Relaxed structures: SrPbCu2As2

In SrPbCu2As2, every As atom was replaced by P or Sb. Each began in the structure of SrPbCu2As2, and the atoms and the lattice relaxed within its symmetry.

SrPbCu2P2 (P-3m1), relaxed in PBEsol (our DFT code):
{"group": "P-3m1", "cell": {"a": 3.98, "c": 8.61}, "sites": [["Cu", "2d", "1/3", "2/3", 0.263], ["P", "2d", "1/3", "2/3", 0.7588], ["Pb", "1b", 0, 0, 0.5], ["Sr", "1a", 0, 0, 0]]}

SrPbCu2P2 (P-3m1), relaxed in BEEF-vdW (VASP):
{"group": "P-3m1", "cell": {"a": 4.101, "c": 8.664}, "sites": [["Cu", "2d", "1/3", "2/3", 0.2607], ["P", "2d", "1/3", "2/3", 0.7596], ["Pb", "1b", 0, 0, 0.5], ["Sr", "1a", 0, 0, 0]]}

SrPbCu2P2 (P-3m1), relaxed in HSE06 (our DFT code):
{"group": "P-3m1", "cell": {"a": 4.094, "c": 8.465}, "sites": [["Cu", "2d", "1/3", "2/3", 0.2625], ["P", "2d", "1/3", "2/3", 0.7546], ["Pb", "1b", 0, 0, 0.5], ["Sr", "1a", 0, 0, 0]]}

SrPbCu2Sb2 (P-3m1), relaxed in BEEF-vdW (VASP):
{"group": "P-3m1", "cell": {"a": 4.565, "c": 8.817}, "sites": [["Cu", "2d", "1/3", "2/3", 0.2615], ["Pb", "1b", 0, 0, 0.5], ["Sb", "2d", "1/3", "2/3", 0.7504], ["Sr", "1a", 0, 0, 0]]}

SrPbCu2P2 (P-3m1), held on the lattice of SrPbCu2As2, relaxed in r2SCAN (our DFT code):
{"group": "P-3m1", "cell": {"a": 4.195, "c": 8.611}, "sites": [["Cu", "2d", "1/3", "2/3", 0.2626], ["P", "2d", "1/3", "2/3", 0.7549], ["Pb", "1b", 0, 0, 0.5], ["Sr", "1a", 0, 0, 0]]}

SrPbCu2P2 (P-3m1), held on the lattice of SrPbCu2As2, relaxed in PBEsol (our DFT code):
{"group": "P-3m1", "cell": {"a": 4.152, "c": 8.52}, "sites": [["Cu", "2d", "1/3", "2/3", 0.2631], ["P", "2d", "1/3", "2/3", 0.7553], ["Pb", "1b", 0, 0, 0.5], ["Sr", "1a", 0, 0, 0]]}

SrPbCu2P2 (P-3m1), held on the lattice of SrPbCu2As2, relaxed in BEEF-vdW (VASP):
{"group": "P-3m1", "cell": {"a": 4.285, "c": 8.634}, "sites": [["Cu", "2d", "1/3", "2/3", 0.2607], ["P", "2d", "1/3", "2/3", 0.7568], ["Pb", "1b", 0, 0, 0.5], ["Sr", "1a", 0, 0, 0]]}

SrPbCu2P2 (P-3m1), held on the lattice of SrPbCu2As2, relaxed in HSE06 (our DFT code):
{"group": "P-3m1", "cell": {"a": 4.25, "c": 8.467}, "sites": [["Cu", "2d", "1/3", "2/3", 0.2635], ["P", "2d", "1/3", "2/3", 0.752], ["Pb", "1b", 0, 0, 0.5], ["Sr", "1a", 0, 0, 0]]}
